Relaxed structures: VS2

In VS2, every S atom was replaced by O or Se. Each began in the structure of VS2, and the atoms and the lattice relaxed within its symmetry.

VS2 (P-3m1), relaxed in PBE+D3(BJ) (GPAW):
{"group": "P-3m1", "cell": {"a": 3.147, "c": 5.613}, "sites": [["S", "2d", "1/3", "2/3", 0.2621], ["V", "1a", 0, 0, 0]]}

VO2 (P-3m1), spin-polarized, unstable to distortion according to a learned potential, relaxed in PBE+D3(BJ) (GPAW):
{"group": "P-3m1", "cell": {"a": 2.879, "c": 4.546}, "sites": [["O", "2d", "1/3", "2/3", 0.221], ["V", "1a", 0, 0, 0]]}

VO2 (P-3m1), spin-polarized, unstable to distortion according to a learned potential, relaxed in LDA (CP2K):
{"group": "P-3m1", "cell": {"a": 2.824, "c": 4.409}, "sites": [["O", "2d", "1/3", "2/3", 0.2245], ["V", "1a", 0, 0, 0]]}

VSe2 (P-3m1), spin-polarized, relaxed in LDA (CP2K):
{"group": "P-3m1", "cell": {"a": 3.267, "c": 6.002}, "sites": [["Se", "2d", "1/3", "2/3", 0.2591], ["V", "1a", 0, 0, 0]]}

VSe2 (P-3m1), held on the lattice of VS2, relaxed in PBE+D3(BJ) (GPAW):
{"group": "P-3m1", "cell": {"a": 3.147, "c": 5.613}, "sites": [["Se", "2d", "1/3", "2/3", 0.2831], ["V", "1a", 0, 0, 0]]}

VSe2 (P-3m1), held on the lattice of VS2, relaxed in LDA (CP2K):
{"group": "P-3m1", "cell": {"a": 3.114, "c": 5.55}, "sites": [["Se", "2d", "1/3", "2/3", 0.2824], ["V", "1a", 0, 0, 0]]}
